Relaxed structures: CdZn3S4

In CdZn3S4, every Zn atom was replaced by Be, Mg or Hg. Each began in the structure of CdZn3S4, and the atoms and the lattice relaxed within its symmetry.

CdZn3S4 (P3m1), relaxed in PBE (Quantum ESPRESSO):
{"group": "P3m1", "cell": {"a": 3.927, "c": 12.954}, "sites": [["Cd", "1a", 0, 0, 0.7538], ["S", "1a", 0, 0, 0.9508], ["S", "1b", "1/3", "2/3", 0.1913], ["S", "1b", "1/3", "2/3", 0.6717], ["S", "1c", "2/3", "1/3", 0.4325], ["Zn", "1b", "1/3", "2/3", 0.0092], ["Zn", "1b", "1/3", "2/3", 0.4905], ["Zn", "1c", "2/3", "1/3", 0.2501]]}

CdBe3S4 (P3m1), relaxed in PBE (Quantum ESPRESSO):
{"group": "P3m1", "cell": {"a": 3.592, "c": 12.148}, "sites": [["Be", "1b", "1/3", "2/3", 0.0222], ["Be", "1b", "1/3", "2/3", 0.4798], ["Be", "1c", "2/3", "1/3", 0.2512], ["Cd", "1a", 0, 0, 0.7604], ["S", "1a", 0, 0, 0.9671], ["S", "1b", "1/3", "2/3", 0.1945], ["S", "1b", "1/3", "2/3", 0.6505], ["S", "1c", "2/3", "1/3", 0.4243]]}

CdMg3S4 (P3m1), relaxed in PBE (Quantum ESPRESSO):
{"group": "P3m1", "cell": {"a": 4.081, "c": 13.211}, "sites": [["Cd", "1a", 0, 0, 0.7516], ["Mg", "1b", "1/3", "2/3", 0.003], ["Mg", "1b", "1/3", "2/3", 0.4935], ["Mg", "1c", "2/3", "1/3", 0.2496], ["S", "1a", 0, 0, 0.9456], ["S", "1b", "1/3", "2/3", 0.1903], ["S", "1b", "1/3", "2/3", 0.6804], ["S", "1c", "2/3", "1/3", 0.4361]]}

CdHg3S4 (P3m1), relaxed in PBE (Quantum ESPRESSO):
{"group": "P3m1", "cell": {"a": 4.226, "c": 13.786}, "sites": [["Cd", "1a", 0, 0, 0.7492], ["Hg", "1b", "1/3", "2/3", 0.5013], ["Hg", "1b", "1/3", "2/3", 0.9988], ["Hg", "1c", "2/3", "1/3", 0.2497], ["S", "1a", 0, 0, 0.9362], ["S", "1b", "1/3", "2/3", 0.1869], ["S", "1b", "1/3", "2/3", 0.6897], ["S", "1c", "2/3", "1/3", 0.4382]]}
